Relaxed structures: SnGe3Si2N8

One point defect at a time was put into SnGe3Si2N8: N vacancy (site 1 of 8); Sn-on-Si antisite (site 1 of 2); Ge vacancy (site 2 of 3). The perfect cell has 28 atoms. Its lattice was held, and the atoms relaxed.

A neutral N vacancy (site 1 of 8) in SnGe3Si2N8 (Pm), 28-atom cell, spin-polarized, relaxed in PBEsol (Quantum ESPRESSO):
27
Lattice="0 -6.1479 0 8.0771 0 0.0704 -3.9775 3.0739 6.9105" pbc="T T T"
N 5.636 -3.074 0.204
N 5.582 0 0.156
Ge 5.529 -4.619 1.197
Ge 5.529 -1.529 1.197
Ge 2.367 -4.611 1.566
Ge 2.367 -1.537 1.566
N 1.415 0 1.877
N 1.449 -3.074 2.013
N -1.118 -4.611 2.297
N 4.053 -4.609 2.292
N -1.118 -1.537 2.297
N 4.053 -1.539 2.292
Ge -0.24 -3.074 2.781
Ge -0.2 0 2.884
Sn 4.302 -1.506 4.293
Sn 4.302 1.506 4.293
N -0.022 -3.074 4.637
N 2.28 -1.504 4.849
N -2.568 0 4.789
N 2.28 1.504 4.849
N -2.878 -3.074 5.036
Si 1.582 -3.074 5.325
Si 1.477 0 5.378
Si -1.332 -3.074 5.78
Si -1.12 0 5.768
N -1.2 -1.537 6.653
N -1.2 1.537 6.653

A neutral Sn-on-Si antisite (site 1 of 2) in SnGe3Si2N8 (Pm), 28-atom cell, relaxed in PBEsol (Quantum ESPRESSO):
28
Lattice="0 -6.1479 0 8.0771 0 0.0704 -3.9775 3.0739 6.9105" pbc="T T T"
N 5.526 -3.074 0.064
N 5.65 0 0.115
Ge 5.496 -4.607 1.107
Ge 5.496 -1.541 1.107
Ge 2.354 -4.632 1.672
Ge 2.354 -1.516 1.672
N 1.414 -3.074 2.015
N 1.434 0 2.061
N -1.175 -4.602 2.288
N 4.078 -4.596 2.267
N 4.078 -1.552 2.267
N -1.175 -1.546 2.288
Ge -0.258 0 2.725
Ge -0.268 -3.074 2.836
Sn 4.346 -1.558 4.238
Sn 4.346 1.558 4.238
N 0.15 0 4.481
N 0.015 -3.074 4.665
N 2.388 -1.567 4.798
N 2.388 1.567 4.798
N -2.711 -3.074 4.899
Si 1.699 0 5.217
Si 1.64 -3.074 5.277
N 4.947 0 5.257
Si -1.276 -3.074 5.819
Sn -1.261 0 5.843
N -1.179 -1.707 6.826
N -1.179 1.707 6.826

A neutral Ge vacancy (site 2 of 3) in SnGe3Si2N8 (Pm), 28-atom cell, spin-polarized, relaxed in PBEsol (Quantum ESPRESSO):
27
Lattice="0 -6.1479 0 8.0771 0 0.0704 -3.9775 3.0739 6.9105" pbc="T T T"
N 5.726 -3.074 0.055
N 5.698 0 0.099
Ge 5.549 -4.599 1.105
Ge 5.549 -1.549 1.105
Ge 2.25 -4.629 1.592
Ge 2.25 -1.519 1.592
N 1.323 -3.074 1.979
N 4.005 -4.597 2.143
N 4.005 -1.551 2.143
N 1.398 0 2.171
N 6.591 -4.451 2.622
N 6.591 -1.697 2.622
Ge -0.307 -3.074 2.871
Sn 4.551 -1.552 4.082
Sn 4.551 1.552 4.082
N 0.074 -3.074 4.699
N 2.505 -1.549 4.747
N 2.505 1.549 4.747
N 0.115 0 4.91
N -2.815 0 4.999
N -2.819 -3.074 5.06
Si 1.751 -3.074 5.249
Si 1.818 0 5.209
Si -1.282 -3.074 5.801
Si -1.344 0 5.831
N -1.294 -1.543 6.686
N -1.294 1.543 6.686
